Computed properties of Ti4CAs2N (P-3m1)

This crystal was modelled from Ti4CSb2N (P-3m1) by replacing Sb by As.

Method
Our DFT code relaxed the cell in r2SCAN, with our DFT code's soft PAW datasets, plane waves to 500 eV, Gaussian smearing of 0.1 eV. A copy was also relaxed with PBEsol (our DFT code).

Computing times, on virtual CPUs of a shared AMD EPYC server
Method | k-points | One run
r2SCAN (our DFT code) | 13×13×3 | 39 s on 1 CPU
PBEsol (our DFT code) | 13×13×3 | 26 s on 1 CPU
mBEEF (VASP) | 13×13×3 | not given
r2SCAN+SOC (our DFT code) | 13×13×3 | 85 s on 1 CPU
HSE06 (our DFT code) | 11×11×3 | 30 s on 6 CPUs
HSEsol (our DFT code) | 11×11×3 | 30 s on 6 CPUs
One run is the wall time to compute the 8-atom cell from scratch, at fixed geometry with those k-points, plus any analysis of its bands, orbitals and charges, which differs between methods.

The formation energy's elemental references include diamond-cubic C. The resistivity is only the part that phonons cause in a perfect, ordered crystal, by the Boltzmann equation with harmonic phonons and no thermal expansion. In tests, half of 74 compounds measured 1.1 to 2 times r2SCAN's value, or 1.2 to 2.1 times PBEsol's, in part from their defects. A quarter measured more, carbides often several times as much, and a few about a third less than was computed. The mean over directions is the inverse of the mean conductivity, and is near a polycrystal's value.

Properties
Formation energy (eV/atom): r2SCAN gives −1.249, PBEsol gives −1.217
Volume per atom (Å³): r2SCAN gives 13.05, PBEsol gives 12.72
Resistivity from phonons at 300 K (mean over directions), in μΩ cm: r2SCAN gives 38.6, PBEsol gives 39.2
Bulk modulus (GPa): PBEsol gives 188

It has no band gap in r2SCAN, and the states at the Fermi level are mainly Ti d. It has none in HSE06 or HSEsol either.

Stability
At 0 K, r2SCAN finds no imaginary vibration in a supercell of 400 atoms.

Structure
Trigonal, P-3m1 (No. 164), with a = 3.201 Å, c = 11.763 Å
C 1a (0, 0, 0)
N 1b (0, 0, 1/2)
Ti 2d (1/3, 2/3, 0.0964), 2d (1/3, 2/3, 0.4081)
As 2d (2/3, 1/3, 0.2531)